Relaxed structures from a DFT study of Er on Al's site in AlAs (F-43m)

They can include metastable forms and reference structures, such as a clean host or a free molecule. Learned potentials proposed many of the starting structures, and made any amorphous part.

A periodic cell (Al26As27Er, charge +2), relaxed in DD-RSH-CAM:
54
Lattice="-8.5181 0 8.5181 0 8.5181 8.5181 -8.5181 8.5181 0" pbc="T T T"
Al -8.523 11.24 2.737
Al -5.735 3.063 2.79
Al -3.015 0.339 2.999
Al -8.592 5.684 3.041
As -4.267 4.367 4.258
As -7.12 7.151 4.306
As -9.938 10.062 4.371
Al -5.529 0.351 5.522
Al -2.796 3.065 5.727
Al -11.298 5.628 5.749
Al -5.724 5.695 5.713
Al -2.832 8.528 5.694
Al -8.538 8.553 5.726
As -7.117 4.225 7.106
As -9.926 7.105 7.119
As -4.32 7.153 7.106
As -7.131 10.013 7.116
As -12.668 10.069 7.113
As -9.861 13.051 7.179
Al -8.527 5.643 8.518
Al -14.001 5.683 8.454
Al -11.315 8.554 8.509
Al -5.74 8.554 8.524
Al -14.303 11.248 8.523
Al -2.746 11.24 8.515
Al -8.527 11.459 8.515
Er -8.518 16.068 8.52
Al -3.048 5.691 8.582
As -15.729 9.718 9.826
As -9.937 4.223 9.928
As -7.129 7.105 9.915
As -12.735 7.15 9.926
As -9.925 10.015 9.915
As -4.386 10.064 9.922
As -12.876 12.661 9.945
As -7.189 13.045 9.854
As -10.453 15.486 10.448
Al -5.757 5.63 11.288
Al -11.328 5.694 11.321
Al -14.217 8.527 11.343
Al -8.518 8.554 11.305
Al -11.383 11.333 11.376
As -9.935 7.153 12.726
As -7.121 10.066 12.661
As -15.618 12.655 12.681
As -12.784 9.899 12.776
As -12.793 15.495 12.785
As -9.954 12.66 12.871
Al -8.458 5.687 13.99
Al -14.187 11.33 14.176
Al -8.533 11.242 14.299
As -15.107 15.48 15.099
As -12.693 12.654 15.609
As -9.835 9.713 15.729

A periodic cell (Al26As27Er, charge -2), relaxed in DD-RSH-CAM:
54
Lattice="-8.5181 0 8.5181 0 8.5181 8.5181 -8.5181 8.5181 0" pbc="T T T"
Er -8.497 8.487 0.023
Al -5.685 8.509 2.841
Al -11.363 8.512 2.851
As -4.261 4.258 4.257
As -7.106 7.107 4.252
As -9.931 9.943 4.256
Al -8.516 2.86 5.672
Al -11.34 5.676 5.697
Al -5.69 5.688 5.681
Al -8.508 8.52 5.688
Al -2.832 8.509 5.678
Al -11.346 11.338 5.688
Al -8.527 14.159 5.656
As -7.091 4.278 7.087
As -9.931 7.12 7.108
As -4.255 7.103 7.101
As -12.785 9.939 7.105
As -7.084 9.962 7.081
As -9.933 12.775 7.103
Al -11.356 2.859 8.518
Al -5.675 2.865 8.514
Al -8.517 5.676 8.518
Al -11.345 8.52 8.53
Al -5.689 8.521 8.506
Al -8.516 11.339 8.519
Al -11.37 14.162 8.511
Al -5.67 14.164 8.523
As -9.947 4.279 9.946
As -12.786 7.107 9.93
As -7.103 7.121 9.927
As -4.252 9.941 9.93
As -12.791 12.784 9.93
As -7.103 12.778 9.931
As -9.951 9.961 9.954
As -15.487 10.101 10.076
As -10.072 15.455 10.077
Al -5.695 5.679 11.34
Al -5.693 11.339 11.345
Al -8.524 2.87 11.372
Al -11.352 5.689 11.351
Al -8.526 8.52 11.35
Al -11.362 11.367 11.373
Al -8.509 14.159 11.378
As -9.934 7.104 12.779
As -12.775 9.918 12.779
As -7.105 9.945 12.779
As -15.62 12.792 12.756
As -9.933 12.787 12.802
As -12.776 15.625 12.778
Al -5.675 8.513 14.184
Al -14.19 11.368 14.183
As -10.049 10.072 15.499
As -15.487 15.458 15.474
As -12.76 12.783 15.625

A periodic cell (Al26As27Er, charge -1, net moment 1 μB), relaxed in DD-RSH-CAM:
54
Lattice="-8.5181 0 8.5181 0 8.5181 8.5181 -8.5181 8.5181 0" pbc="T T T"
Al -5.687 8.517 2.843
Al -2.879 0.013 2.865
As -4.274 4.273 4.252
As -7.119 7.113 4.255
As -9.947 9.95 4.256
Al -0.013 5.644 5.633
Al -8.53 2.845 5.683
Al -2.846 2.845 5.679
Al -11.357 5.673 5.688
Al -5.701 5.694 5.679
Al -8.526 8.527 5.684
Al -2.844 8.519 5.678
As -7.105 4.273 7.089
As -9.945 7.113 7.101
As -4.27 7.108 7.098
As -12.789 9.949 7.097
As -7.102 9.958 7.089
As -9.944 12.791 7.099
Al -11.359 2.846 8.514
Al -5.682 2.864 8.513
Al -2.886 5.647 8.513
Al -8.527 5.681 8.517
Al -11.359 8.526 8.52
Al -5.696 8.525 8.512
Al -8.527 11.356 8.516
Al -5.658 14.166 8.515
Er -8.479 16.899 8.563
As -9.953 4.273 9.94
As -12.791 7.112 9.925
As -7.109 7.112 9.932
As -9.954 9.958 9.942
As -4.269 9.951 9.931
As -12.801 12.769 9.933
As -7.116 12.795 9.927
As -15.512 10.08 10.052
As -10.124 15.448 10.109
Al -11.364 5.694 11.345
Al -5.696 5.677 11.347
Al -8.529 8.526 11.349
Al -5.701 11.362 11.344
Al -8.53 2.865 11.365
Al -11.371 11.36 11.37
Al -8.527 14.163 11.394
As -9.945 7.108 12.773
As -12.782 9.921 12.78
As -7.112 9.953 12.773
As -15.626 12.771 12.757
As -9.942 12.765 12.804
As -12.784 15.622 12.776
Al -5.663 8.531 14.162
Al -14.196 11.36 14.187
As -15.457 15.448 15.431
As -10.019 10.021 15.542
As -12.762 12.764 15.622
